Relaxed structures: BiVO4

In BiVO4, every V atom was replaced by P, Nb or Ta. Each began in the structure of BiVO4, and the atoms and the lattice relaxed within its symmetry.

BiPO4 (Cmmm), unstable to distortion according to a learned potential, relaxed in PBEsol (VASP):
{"group": "Cmmm", "cell": {"a": 6.879, "b": 7.003, "c": 2.881}, "sites": [["Bi", "2d", 0, 0, 0.5], ["O", "4g", 0.237, 0.5, 0], ["O", "4j", 0, 0.3366, 0.5], ["P", "2b", 0, 0.5, 0]]}

BiTaO4 (Cmmm), unstable to distortion according to a learned potential, relaxed in PBEsol (VASP):
{"group": "Cmmm", "cell": {"a": 7.199, "b": 7.303, "c": 3.218}, "sites": [["Bi", "2d", 0, 0, 0.5], ["O", "4g", 0.2298, 0, 0], ["O", "4j", 0, 0.3267, 0.5], ["Ta", "2b", 0, 0.5, 0]]}

BiTaO4 (Cmmm), held on the lattice of BiVO4, relaxed in PBEsol (VASP):
{"group": "Cmmm", "cell": {"a": 6.98, "b": 7.037, "c": 3.097}, "sites": [["Bi", "2d", 0, 0, 0.5], ["O", "4g", 0.2282, 0, 0], ["O", "4j", 0, 0.3204, 0.5], ["Ta", "2b", 0, 0.5, 0]]}
